Crystal record: Nb2AsP (Pc)

Nb2AsP was modelled from NbAs (I41md) by replacing 50% of the As by P in an ordered pattern.

How was it computed?
The geometry is from r2SCAN (VASP, 450 eV cutoff) under symmetry constraints. Values from PBEsol (VASP) follow a separate relaxation.

Computing times, on virtual CPUs of a shared AMD EPYC server
Method | k-points | One run
r2SCAN (VASP) | 8×8×8 | not given
PBEsol (VASP) | 8×8×8 | not given
HSE06 (VASP) | 5×4×5 | not given
PBEsol+DMFT (w2dynamics) | 8×8×6 | 35 min on 8 CPUs
One run is the wall time to compute the 8-atom cell from scratch, at fixed geometry with those k-points, plus any analysis of its bands, orbitals and charges, which differs between methods. DMFT's k-points and times are for primitive cells, which can have fewer atoms, and one run covers its bands and all the iterations of its loop.

The formation energy's elemental references include orthorhombic P. The thermal expansion is from quasi-harmonic theory to first order, for the perfect crystal. Against 74 measured crystals, r2SCAN's mean coefficient was typically 10% off, and one time in ten 30% or more. PBEsol's was no worse, at 9% and 21%. The phonons were computed in supercells, with k-meshes of their own. The learned potential's expansion is only a rough guide: typically 10% off PBEsol's, and at times a third or more. The heat capacity is that of harmonic phonons and any free electrons at the static lattice, with the work of expansion. Against 65 measured crystals, the heat capacity in r2SCAN or PBEsol was typically 1.5% off, and one time in ten 5% or more.

What does the calculation predict?
Property | Method and value
Formation energy (eV/atom) | r2SCAN gives −0.936, PBEsol gives −0.912
Volume per atom (Å³) | r2SCAN gives 16.74, PBEsol gives 16.34
Mean linear thermal expansion coefficient at 300 K (10⁻⁶/K) | r2SCAN gives 5.98
Heat capacity at constant pressure at 300 K (J/(K·mol of atoms)) | r2SCAN gives 22.4

It has no band gap in r2SCAN. Dynamical mean-field theory (PBEsol+DMFT in w2dynamics; U = 3 eV and J = 0.48 eV on Nb d; a static U of 2 eV on As p and 2 eV on P p) describes the paramagnet at 600 K. Such results depend on U and J, and some true Mott insulators stay metals. The paramagnet is a semimetal, or has a gap too narrow to survive at this temperature. It has no large unscreened d moment.

What is known of its stability?
At 0 K, r2SCAN finds no imaginary vibration at the zone centre. Its r2SCAN energy of mixing from NbAs and NbP in the I41md structure is +18 meV/atom.

Where are the atoms?
The crystal is monoclinic (Pc). Its primitive cell in extended XYZ format, in Å:
8
Lattice="3.3994 3.3994 0.0006 3.3991 -3.3991 0 -1.7003 -1.7003 -5.7963" pbc="T T T"
As 1.698 -1.715 -0.977
As 3.384 -1.701 -3.875
P 5.099 -1.689 -0.956
P 0.01 -1.7 -3.854
Nb 0.035 0.004 -0.005
Nb 3.363 0.003 -0.009
Nb 5.101 -0.036 -2.907
Nb 1.703 0.035 -2.903